Relaxed structures: IrGa

In IrGa, every Ir atom was replaced by Co, Ru or Ag. Each began in the structure of IrGa, and the atoms and the lattice relaxed within its symmetry.

IrGa (Pm-3m), relaxed in WC (GPAW):
{"group": "Pm-3m", "cell": {"a": 3.033}, "sites": [["Ga", "1a", 0, 0, 0], ["Ir", "1b", 0.5, 0.5, 0.5]]}

IrGa (Pm-3m), relaxed in LAK (VASP):
{"group": "Pm-3m", "cell": {"a": 3.055}, "sites": [["Ga", "1a", 0, 0, 0], ["Ir", "1b", 0.5, 0.5, 0.5]]}

IrGa (Pm-3m), relaxed in vdW-DF-cx (SIESTA):
{"group": "Pm-3m", "cell": {"a": 3.046}, "sites": [["Ga", "1a", 0, 0, 0], ["Ir", "1b", 0.5, 0.5, 0.5]]}

CoGa (Pm-3m), relaxed in vdW-DF-cx (SIESTA):
{"group": "Pm-3m", "cell": {"a": 2.865}, "sites": [["Co", "1b", 0.5, 0.5, 0.5], ["Ga", "1a", 0, 0, 0]]}

RuGa (Pm-3m), relaxed in WC (GPAW):
{"group": "Pm-3m", "cell": {"a": 3.0}, "sites": [["Ga", "1a", 0, 0, 0], ["Ru", "1b", 0.5, 0.5, 0.5]]}

RuGa (Pm-3m), relaxed in LAK (VASP):
{"group": "Pm-3m", "cell": {"a": 3.042}, "sites": [["Ga", "1a", 0, 0, 0], ["Ru", "1b", 0.5, 0.5, 0.5]]}

RuGa (Pm-3m), relaxed in vdW-DF-cx (SIESTA):
{"group": "Pm-3m", "cell": {"a": 3.013}, "sites": [["Ga", "1a", 0, 0, 0], ["Ru", "1b", 0.5, 0.5, 0.5]]}

AgGa (Pm-3m), unstable to distortion according to a learned potential, relaxed in WC (GPAW):
{"group": "Pm-3m", "cell": {"a": 3.239}, "sites": [["Ag", "1b", 0.5, 0.5, 0.5], ["Ga", "1a", 0, 0, 0]]}

AgGa (Pm-3m), unstable to distortion according to a learned potential, relaxed in LAK (VASP):
{"group": "Pm-3m", "cell": {"a": 3.365}, "sites": [["Ag", "1b", 0.5, 0.5, 0.5], ["Ga", "1a", 0, 0, 0]]}

AgGa (Pm-3m), unstable to distortion according to a learned potential, relaxed in vdW-DF-cx (SIESTA):
{"group": "Pm-3m", "cell": {"a": 3.27}, "sites": [["Ag", "1b", 0.5, 0.5, 0.5], ["Ga", "1a", 0, 0, 0]]}

AgGa (Pm-3m), held on the lattice of IrGa, relaxed in r2SCAN (VASP):
{"group": "Pm-3m", "cell": {"a": 3.028}, "sites": [["Ag", "1b", 0.5, 0.5, 0.5], ["Ga", "1a", 0, 0, 0]]}

AgGa (Pm-3m), held on the lattice of IrGa, relaxed in PBEsol (Quantum ESPRESSO):
{"group": "Pm-3m", "cell": {"a": 3.017}, "sites": [["Ag", "1b", 0.5, 0.5, 0.5], ["Ga", "1a", 0, 0, 0]]}

AgGa (Pm-3m), held on the lattice of IrGa, relaxed in WC (GPAW):
{"group": "Pm-3m", "cell": {"a": 3.033}, "sites": [["Ag", "1b", 0.5, 0.5, 0.5], ["Ga", "1a", 0, 0, 0]]}

AgGa (Pm-3m), held on the lattice of IrGa, relaxed in LAK (VASP):
{"group": "Pm-3m", "cell": {"a": 3.054}, "sites": [["Ag", "1b", 0.5, 0.5, 0.5], ["Ga", "1a", 0, 0, 0]]}

AgGa (Pm-3m), held on the lattice of IrGa, relaxed in vdW-DF-cx (SIESTA):
{"group": "Pm-3m", "cell": {"a": 3.047}, "sites": [["Ag", "1b", 0.5, 0.5, 0.5], ["Ga", "1a", 0, 0, 0]]}
